Relaxed structures: Sc4PAs3

A uniaxial stress strained Sc4PAs3 along [010]. Positive strain is tensile. The atoms and the rest of the lattice relaxed, so that the only stress is the imposed one.

Sc4PAs3 (Cmmm), relaxed in r2SCAN:
{"group": "Cmmm", "cell": {"a": 7.691, "b": 10.875, "c": 3.841}, "sites": [["As", "2c", 0, 0.5, 0.5], ["As", "4e", 0.25, 0.25, 0], ["P", "2d", 0, 0, 0.5], ["Sc", "4g", 0.245, 0, 0], ["Sc", "4j", 0, 0.2474, 0.5]]}

Sc4PAs3 (Cmmm), relaxed in PBEsol:
{"group": "Cmmm", "cell": {"a": 7.598, "b": 10.74, "c": 3.795}, "sites": [["As", "2c", 0, 0.5, 0.5], ["As", "4e", 0.25, 0.25, 0], ["P", "2d", 0, 0, 0.5], ["Sc", "4g", 0.2444, 0, 0], ["Sc", "4j", 0, 0.2471, 0.5]]}

Sc4PAs3 (Cmmm), relaxed in r2SCAN+SOC:
{"group": "Cmmm", "cell": {"a": 7.691, "b": 10.873, "c": 3.842}, "sites": [["As", "2c", 0, 0.5, 0.5], ["As", "4e", 0.25, 0.25, 0], ["P", "2d", 0, 0, 0.5], ["Sc", "4g", 0.245, 0, 0], ["Sc", "4j", 0, 0.2474, 0.5]]}

Sc4PAs3 (Cmmm), relaxed in HSE06:
{"group": "Cmmm", "cell": {"a": 7.68, "b": 10.859, "c": 3.837}, "sites": [["As", "2c", 0, 0.5, 0.5], ["As", "4e", 0.25, 0.25, 0], ["P", "2d", 0, 0, 0.5], ["Sc", "4g", 0.2449, 0, 0], ["Sc", "4j", 0, 0.2474, 0.5]]}

Sc4PAs3 (Cmmm), -3% uniaxial strain along [010], relaxed in r2SCAN:
{"group": "Cmmm", "cell": {"a": 7.727, "b": 10.549, "c": 3.858}, "sites": [["As", "2c", 0, 0.5, 0.5], ["As", "4e", 0.25, 0.25, 0], ["P", "2d", 0, 0, 0.5], ["Sc", "4g", 0.2449, 0, 0], ["Sc", "4j", 0, 0.2474, 0.5]]}

Sc4PAs3 (Cmmm), -3% uniaxial strain along [010], relaxed in PBEsol:
{"group": "Cmmm", "cell": {"a": 7.63, "b": 10.417, "c": 3.808}, "sites": [["As", "2c", 0, 0.5, 0.5], ["As", "4e", 0.25, 0.25, 0], ["P", "2d", 0, 0, 0.5], ["Sc", "4g", 0.2443, 0, 0], ["Sc", "4j", 0, 0.2472, 0.5]]}

Sc4PAs3 (Cmmm), -3% uniaxial strain along [010], relaxed in r2SCAN+SOC:
{"group": "Cmmm", "cell": {"a": 7.727, "b": 10.547, "c": 3.859}, "sites": [["As", "2c", 0, 0.5, 0.5], ["As", "4e", 0.25, 0.25, 0], ["P", "2d", 0, 0, 0.5], ["Sc", "4g", 0.2449, 0, 0], ["Sc", "4j", 0, 0.2474, 0.5]]}

Sc4PAs3 (Cmmm), -3% uniaxial strain along [010], relaxed in HSE06:
{"group": "Cmmm", "cell": {"a": 7.718, "b": 10.534, "c": 3.854}, "sites": [["As", "2c", 0, 0.5, 0.5], ["As", "4e", 0.25, 0.25, 0], ["P", "2d", 0, 0, 0.5], ["Sc", "4g", 0.2449, 0, 0], ["Sc", "4j", 0, 0.2473, 0.5]]}

Sc4PAs3 (Cmmm), -1.5% uniaxial strain along [010], relaxed in r2SCAN:
{"group": "Cmmm", "cell": {"a": 7.709, "b": 10.712, "c": 3.849}, "sites": [["As", "2c", 0, 0.5, 0.5], ["As", "4e", 0.25, 0.25, 0], ["P", "2d", 0, 0, 0.5], ["Sc", "4g", 0.245, 0, 0], ["Sc", "4j", 0, 0.2474, 0.5]]}

Sc4PAs3 (Cmmm), -1.5% uniaxial strain along [010], relaxed in PBEsol:
{"group": "Cmmm", "cell": {"a": 7.614, "b": 10.578, "c": 3.801}, "sites": [["As", "2c", 0, 0.5, 0.5], ["As", "4e", 0.25, 0.25, 0], ["P", "2d", 0, 0, 0.5], ["Sc", "4g", 0.2443, 0, 0], ["Sc", "4j", 0, 0.2472, 0.5]]}

Sc4PAs3 (Cmmm), -1.5% uniaxial strain along [010], relaxed in r2SCAN+SOC:
{"group": "Cmmm", "cell": {"a": 7.709, "b": 10.71, "c": 3.85}, "sites": [["As", "2c", 0, 0.5, 0.5], ["As", "4e", 0.25, 0.25, 0], ["P", "2d", 0, 0, 0.5], ["Sc", "4g", 0.245, 0, 0], ["Sc", "4j", 0, 0.2474, 0.5]]}

Sc4PAs3 (Cmmm), -1.5% uniaxial strain along [010], relaxed in HSE06:
{"group": "Cmmm", "cell": {"a": 7.699, "b": 10.697, "c": 3.845}, "sites": [["As", "2c", 0, 0.5, 0.5], ["As", "4e", 0.25, 0.25, 0], ["P", "2d", 0, 0, 0.5], ["Sc", "4g", 0.2449, 0, 0], ["Sc", "4j", 0, 0.2474, 0.5]]}

Sc4PAs3 (Cmmm), +1.5% uniaxial strain along [010], relaxed in r2SCAN:
{"group": "Cmmm", "cell": {"a": 7.674, "b": 11.038, "c": 3.833}, "sites": [["As", "2c", 0, 0.5, 0.5], ["As", "4e", 0.25, 0.25, 0], ["P", "2d", 0, 0, 0.5], ["Sc", "4g", 0.245, 0, 0], ["Sc", "4j", 0, 0.2475, 0.5]]}

Sc4PAs3 (Cmmm), +1.5% uniaxial strain along [010], relaxed in PBEsol:
{"group": "Cmmm", "cell": {"a": 7.581, "b": 10.901, "c": 3.789}, "sites": [["As", "2c", 0, 0.5, 0.5], ["As", "4e", 0.25, 0.25, 0], ["P", "2d", 0, 0, 0.5], ["Sc", "4g", 0.2444, 0, 0], ["Sc", "4j", 0, 0.2471, 0.5]]}

Sc4PAs3 (Cmmm), +1.5% uniaxial strain along [010], relaxed in r2SCAN+SOC:
{"group": "Cmmm", "cell": {"a": 7.674, "b": 11.036, "c": 3.833}, "sites": [["As", "2c", 0, 0.5, 0.5], ["As", "4e", 0.25, 0.25, 0], ["P", "2d", 0, 0, 0.5], ["Sc", "4g", 0.245, 0, 0], ["Sc", "4j", 0, 0.2475, 0.5]]}

Sc4PAs3 (Cmmm), +1.5% uniaxial strain along [010], relaxed in HSE06:
{"group": "Cmmm", "cell": {"a": 7.661, "b": 11.022, "c": 3.828}, "sites": [["As", "2c", 0, 0.5, 0.5], ["As", "4e", 0.25, 0.25, 0], ["P", "2d", 0, 0, 0.5], ["Sc", "4g", 0.2449, 0, 0], ["Sc", "4j", 0, 0.2474, 0.5]]}

Sc4PAs3 (Cmmm), +3% uniaxial strain along [010], relaxed in r2SCAN:
{"group": "Cmmm", "cell": {"a": 7.658, "b": 11.201, "c": 3.824}, "sites": [["As", "2c", 0, 0.5, 0.5], ["As", "4e", 0.25, 0.25, 0], ["P", "2d", 0, 0, 0.5], ["Sc", "4g", 0.245, 0, 0], ["Sc", "4j", 0, 0.2475, 0.5]]}

Sc4PAs3 (Cmmm), +3% uniaxial strain along [010], relaxed in PBEsol:
{"group": "Cmmm", "cell": {"a": 7.566, "b": 11.062, "c": 3.782}, "sites": [["As", "2c", 0, 0.5, 0.5], ["As", "4e", 0.25, 0.25, 0], ["P", "2d", 0, 0, 0.5], ["Sc", "4g", 0.2445, 0, 0], ["Sc", "4j", 0, 0.247, 0.5]]}

Sc4PAs3 (Cmmm), +3% uniaxial strain along [010], relaxed in r2SCAN+SOC:
{"group": "Cmmm", "cell": {"a": 7.657, "b": 11.199, "c": 3.825}, "sites": [["As", "2c", 0, 0.5, 0.5], ["As", "4e", 0.25, 0.25, 0], ["P", "2d", 0, 0, 0.5], ["Sc", "4g", 0.2449, 0, 0], ["Sc", "4j", 0, 0.2475, 0.5]]}

Sc4PAs3 (Cmmm), +3% uniaxial strain along [010], relaxed in HSE06:
{"group": "Cmmm", "cell": {"a": 7.643, "b": 11.185, "c": 3.82}, "sites": [["As", "2c", 0, 0.5, 0.5], ["As", "4e", 0.25, 0.25, 0], ["P", "2d", 0, 0, 0.5], ["Sc", "4g", 0.2449, 0, 0], ["Sc", "4j", 0, 0.2474, 0.5]]}

Sc4PAs3 (Cmmm), +3% uniaxial strain along [010], other dimensions held, relaxed in r2SCAN:
{"group": "Cmmm", "cell": {"a": 7.691, "b": 11.201, "c": 3.841}, "sites": [["As", "2c", 0, 0.5, 0.5], ["As", "4e", 0.25, 0.25, 0], ["P", "2d", 0, 0, 0.5], ["Sc", "4g", 0.245, 0, 0], ["Sc", "4j", 0, 0.2475, 0.5]]}

Sc4PAs3 (Cmmm), +3% uniaxial strain along [010], other dimensions held, relaxed in PBEsol:
{"group": "Cmmm", "cell": {"a": 7.598, "b": 11.062, "c": 3.795}, "sites": [["As", "2c", 0, 0.5, 0.5], ["As", "4e", 0.25, 0.25, 0], ["P", "2d", 0, 0, 0.5], ["Sc", "4g", 0.2445, 0, 0], ["Sc", "4j", 0, 0.247, 0.5]]}

Sc4PAs3 (Cmmm), +3% uniaxial strain along [010], other dimensions held, relaxed in r2SCAN+SOC:
{"group": "Cmmm", "cell": {"a": 7.691, "b": 11.199, "c": 3.842}, "sites": [["As", "2c", 0, 0.5, 0.5], ["As", "4e", 0.25, 0.25, 0], ["P", "2d", 0, 0, 0.5], ["Sc", "4g", 0.245, 0, 0], ["Sc", "4j", 0, 0.2475, 0.5]]}

Sc4PAs3 (Cmmm), +3% uniaxial strain along [010], other dimensions held, relaxed in HSE06:
{"group": "Cmmm", "cell": {"a": 7.68, "b": 11.185, "c": 3.837}, "sites": [["As", "2c", 0, 0.5, 0.5], ["As", "4e", 0.25, 0.25, 0], ["P", "2d", 0, 0, 0.5], ["Sc", "4g", 0.2449, 0, 0], ["Sc", "4j", 0, 0.2474, 0.5]]}
